Computed properties of Ti6AgAu (Pm-3)

This crystal was modelled from Ti3Au (Pm-3n) by replacing 50% of the Au by Ag in an ordered pattern.

How was it computed?
Structure relaxed by r2SCAN in our DFT code. Relaxed separately: the hybrid HSE06 (our DFT code) and PBEsol (our DFT code).

Computing times, on virtual CPUs of a shared Intel Xeon server
Method | k-points | One run
r2SCAN (our DFT code) | 8×8×8 | 72 s on 1 CPU
r2SCAN (VASP) | 8×8×8 | not given
PBEsol (our DFT code) | 8×8×8 | 42 s on 1 CPU
r2SCAN-L (VASP) | 8×8×8 | not given
LAK (VASP) | 8×8×8 | not given
HISS (our DFT code) | 7×7×7 | 92 s on 8 CPUs
HSE06 (our DFT code) | 7×7×7 | 83 s on 8 CPUs
PBEsol+DMFT (w2dynamics) | 10×10×10 | not given
One run is the wall time to compute the 8-atom cell from scratch, at fixed geometry with those k-points, plus any analysis of its bands, orbitals and charges, which differs between methods. DMFT's k-points and times are for primitive cells, which can have fewer atoms, and one run covers its bands and all the iterations of its loop.

HSE06 tends to make a metal's bands too wide and its moments too large, so a GGA is often nearer to measurement. The density of states is a broadened average over interpolated bands, and can be 20% or more from the value at the Fermi level itself.

What does the calculation predict?
Property | Method and value
Formation energy (eV/atom) | r2SCAN gives −0.189, HSE06 gives −0.135, PBEsol gives −0.226
Volume per atom (Å³) | r2SCAN gives 16.57, HSE06 gives 16.52, PBEsol gives 16.13
Bulk modulus (GPa) | HSE06 gives 142, PBEsol gives 142
Density of states within 0.4 eV of E_F (states/eV per atom) | r2SCAN gives 1.08, HSE06 gives 0.69, PBEsol gives 1.16
Shear modulus (GPa) | PBEsol gives 70
Debye temperature from elasticity (K) | PBEsol gives 398

It has no band gap in r2SCAN, and the states at the Fermi level are mainly Ti d. It has none in HISS or HSE06 either. The force field EAM disagrees on the volume per atom, giving 18.37 Å³. Dynamical mean-field theory (PBEsol+DMFT in w2dynamics; U = 3.7 eV and J = 0.57 eV on Ti d) describes the paramagnet at 600 K. Such results depend on U and J. The paramagnet is a Fermi liquid. It has a mass enhancement of 1.3 and no large unscreened d moment.

What is known of its stability?
At 0 K, r2SCAN finds no imaginary vibration at the zone centre.

Where are the atoms?
The crystal is cubic (Pm-3). Its primitive cell in extended XYZ format, in Å:
8
Lattice="5.0991 0 0 0 5.0991 0 0 0 5.0991" pbc="T T T"
Ti 1.283 0 2.55
Ti 3.816 0 2.55
Ti 2.55 3.816 0
Ti 2.55 1.283 0
Ti 0 2.55 3.816
Ti 0 2.55 1.283
Ag 0 0 0
Au 2.55 2.55 2.55